Relaxed structures: CuGeAsTe

In CuGeAsTe, every As atom was replaced by P, Sb or Bi. Each began in the structure of CuGeAsTe, and the atoms and the lattice relaxed within its symmetry.

CuGeAsTe (R3m), relaxed in r2SCAN+D3(BJ)-ATM (our DFT code):
{"group": "R3m", "cell": {"a": 4.092, "c": 20.044}, "sites": [["As", "3a", 0, 0, 0.1171], ["Cu", "3a", 0, 0, 0.0006], ["Ge", "3a", 0, 0, 0.4984], ["Te", "3a", 0, 0, 0.6281]]}

CuGeAsTe (R3m), relaxed in HSE12s (our DFT code):
{"group": "R3m", "cell": {"a": 4.104, "c": 20.256}, "sites": [["As", "3a", 0, 0, 0.8818], ["Cu", "3a", 0, 0, 0.9996], ["Ge", "3a", 0, 0, 0.5005], ["Te", "3a", 0, 0, 0.3739]]}

CuGePTe (R3m), relaxed in PBEsol (our DFT code):
{"group": "R3m", "cell": {"a": 3.993, "c": 19.788}, "sites": [["Cu", "3a", 0, 0, 0.9938], ["Ge", "3a", 0, 0, 0.5056], ["P", "3a", 0, 0, 0.883], ["Te", "3a", 0, 0, 0.3733]]}

CuGePTe (R3m), relaxed in r2SCAN+D3(BJ)-ATM (our DFT code):
{"group": "R3m", "cell": {"a": 3.993, "c": 19.807}, "sites": [["Cu", "3a", 0, 0, 0.0065], ["Ge", "3a", 0, 0, 0.4947], ["P", "3a", 0, 0, 0.1173], ["Te", "3a", 0, 0, 0.6258]]}

CuGePTe (R3m), relaxed in HSE12s (our DFT code):
{"group": "R3m", "cell": {"a": 3.992, "c": 20.049}, "sites": [["Cu", "3a", 0, 0, 0.0064], ["Ge", "3a", 0, 0, 0.4961], ["P", "3a", 0, 0, 0.1182], ["Te", "3a", 0, 0, 0.6237]]}

CuGeSbTe (R3m), relaxed in PBEsol (our DFT code):
{"group": "R3m", "cell": {"a": 4.229, "c": 20.664}, "sites": [["Cu", "3a", 0, 0, 0.9929], ["Ge", "3a", 0, 0, 0.5044], ["Sb", "3a", 0, 0, 0.1156], ["Te", "3a", 0, 0, 0.6314]]}

CuGeSbTe (R3m), relaxed in r2SCAN+D3(BJ)-ATM (our DFT code):
{"group": "R3m", "cell": {"a": 4.233, "c": 20.733}, "sites": [["Cu", "3a", 0, 0, 0.9936], ["Ge", "3a", 0, 0, 0.5044], ["Sb", "3a", 0, 0, 0.1162], ["Te", "3a", 0, 0, 0.6301]]}

CuGeSbTe (R3m), relaxed in HSE12s (our DFT code):
{"group": "R3m", "cell": {"a": 4.267, "c": 20.863}, "sites": [["Cu", "3a", 0, 0, 0.993], ["Ge", "3a", 0, 0, 0.5051], ["Sb", "3a", 0, 0, 0.1177], ["Te", "3a", 0, 0, 0.6285]]}

CuGeSbTe (R3m), relaxed in HSE06 (our DFT code):
{"group": "R3m", "cell": {"a": 4.264, "c": 20.829}, "sites": [["Cu", "3a", 0, 0, 0.993], ["Ge", "3a", 0, 0, 0.505], ["Sb", "3a", 0, 0, 0.1172], ["Te", "3a", 0, 0, 0.629]]}

CuGeBiTe (R3m), relaxed in PBEsol (our DFT code):
{"group": "R3m", "cell": {"a": 4.306, "c": 20.884}, "sites": [["Bi", "3a", 0, 0, 0.1161], ["Cu", "3a", 0, 0, 0.9872], ["Ge", "3a", 0, 0, 0.5074], ["Te", "3a", 0, 0, 0.6336]]}

CuGeBiTe (R3m), relaxed in r2SCAN+D3(BJ)-ATM (our DFT code):
{"group": "R3m", "cell": {"a": 4.316, "c": 20.959}, "sites": [["Bi", "3a", 0, 0, 0.1167], ["Cu", "3a", 0, 0, 0.9876], ["Ge", "3a", 0, 0, 0.5075], ["Te", "3a", 0, 0, 0.6325]]}

CuGeBiTe (R3m), relaxed in HSE12s (our DFT code):
{"group": "R3m", "cell": {"a": 4.357, "c": 21.111}, "sites": [["Bi", "3a", 0, 0, 0.8814], ["Cu", "3a", 0, 0, 0.0138], ["Ge", "3a", 0, 0, 0.4917], ["Te", "3a", 0, 0, 0.3688]]}

CuGeBiTe (R3m), relaxed in HSE06 (our DFT code):
{"group": "R3m", "cell": {"a": 4.353, "c": 21.077}, "sites": [["Bi", "3a", 0, 0, 0.8819], ["Cu", "3a", 0, 0, 0.0136], ["Ge", "3a", 0, 0, 0.4919], ["Te", "3a", 0, 0, 0.3683]]}

CuGeBiTe (R3m), relaxed in LDA (CP2K):
{"group": "R3m", "cell": {"a": 4.278, "c": 20.803}, "sites": [["Bi", "3a", 0, 0, 0.8836], ["Cu", "3a", 0, 0, 0.0117], ["Ge", "3a", 0, 0, 0.4931], ["Te", "3a", 0, 0, 0.3673]]}

CuGeSbTe (R3m), held on the lattice of CuGeAsTe, relaxed in r2SCAN (our DFT code):
{"group": "R3m", "cell": {"a": 4.112, "c": 20.117}, "sites": [["Cu", "3a", 0, 0, 0.9932], ["Ge", "3a", 0, 0, 0.5046], ["Sb", "3a", 0, 0, 0.1158], ["Te", "3a", 0, 0, 0.6307]]}

CuGeSbTe (R3m), held on the lattice of CuGeAsTe, relaxed in PBEsol (our DFT code):
{"group": "R3m", "cell": {"a": 4.096, "c": 19.974}, "sites": [["Cu", "3a", 0, 0, 0.9921], ["Ge", "3a", 0, 0, 0.5047], ["Sb", "3a", 0, 0, 0.1153], ["Te", "3a", 0, 0, 0.6321]]}

CuGeSbTe (R3m), held on the lattice of CuGeAsTe, relaxed in r2SCAN+D3(BJ)-ATM (our DFT code):
{"group": "R3m", "cell": {"a": 4.092, "c": 20.04}, "sites": [["Cu", "3a", 0, 0, 0.9932], ["Ge", "3a", 0, 0, 0.5046], ["Sb", "3a", 0, 0, 0.1157], ["Te", "3a", 0, 0, 0.6308]]}

CuGeSbTe (R3m), held on the lattice of CuGeAsTe, relaxed in HSE12s (our DFT code):
{"group": "R3m", "cell": {"a": 4.103, "c": 20.26}, "sites": [["Cu", "3a", 0, 0, 0.9936], ["Ge", "3a", 0, 0, 0.5051], ["Sb", "3a", 0, 0, 0.1166], ["Te", "3a", 0, 0, 0.6291]]}

CuGeSbTe (R3m), held on the lattice of CuGeAsTe, relaxed in HSE06 (our DFT code):
{"group": "R3m", "cell": {"a": 4.109, "c": 20.204}, "sites": [["Cu", "3a", 0, 0, 0.0067], ["Ge", "3a", 0, 0, 0.495], ["Sb", "3a", 0, 0, 0.8837], ["Te", "3a", 0, 0, 0.3703]]}
